V3Mo2B (P4132)

The starting structure is that of Mo3Re2C (P4132), with Mo replaced by V, Re replaced by Mo, and C replaced by B.

VASP relaxed the atoms and the lattice in PBE, with PBE PAW potentials (B, V_pv, Mo_pv), a 520 eV cutoff, Gaussian smearing of 0.1 eV and 4×4×4 k-points along the computed cell's own vectors. The spins are collinear and spin–orbit coupling is left out, so no moment has an orbital part. An atom's moment is the part within a sphere round it, so the atoms' moments needn't add up to the cell's.

Computing times, on virtual CPUs of a shared Intel Xeon server
Method | k-points | Work | Runs | Total CPU time
PBE (VASP) | 4×4×4 | 1 cell of 24 atoms, relaxed | 7 | 5.1 h
A total includes any relaxation, mostly from another method's geometry, and further runs for band edges, spin states, other properties or references, whose cells and meshes can differ.

A machine-learned potential finds that the relaxed structure, once disturbed, distorts and gains about 76 meV per atom or more. The PBE formation energy is against the pure elements, each relaxed by the same method, and has no fitted corrections. In a test on known compounds, such values lay typically 0.05 eV per atom from measured enthalpies, and over 0.18 in one case of ten. It doesn't show whether the crystal is stable against other compounds.

Property | Method and value
Net spin moment of the 24-atom cell | PBE gives 0.00 μB
Formation energy | PBE gives 0.007 eV/atom
Volume | PBE gives 13.28 Å³ per atom

In PBE the state given has no atom with a moment of 0.1 μB or more, and no gap or one of under 0.1 eV. Its spins started with sizes of 2.5 μB on V. The crystal was first relaxed from a start with parallel spins, and two other patterns of signs were then tried at that geometry. Both ended with much the same moments as the first. An order that wasn't tried may lie lower. The relaxation kept the symmetry of the atoms and their starting spins. Any distortions of under 0.02 Å were then averaged out.

The crystal is cubic, P4132 (No. 213), with a = 6.830 Å. These and the sites are of the conventional cell, and the computed one has 24 atoms.

Element | Site | Position | Spin moment in PBE (μB)
B | 4a | 0.3750, 0.3750, 0.3750 | 0.00
V | 12d | 0.1250, 0.1824, 0.4324 | 0.00
Mo | 8c | 0.0510, 0.0510, 0.0510 | 0.00